Relaxed structures: InGaSe2Te

In InGaSe2Te, every In atom was replaced by Al, Sc, As or Bi. Each began in the structure of InGaSe2Te, and the atoms and the lattice relaxed within its symmetry.

AsGaSe2Te (R3m), held on the lattice of InGaSe2Te, relaxed in PBE+D3(BJ) (VASP):
{"group": "R3m", "cell": {"a": 3.974, "c": 26.981}, "sites": [["As", "3a", 0, 0, 0.61], ["Ga", "3a", 0, 0, 0.4007], ["Se", "3a", 0, 0, 0.0056], ["Se", "3a", 0, 0, 0.2259], ["Te", "3a", 0, 0, 0.7869]]}
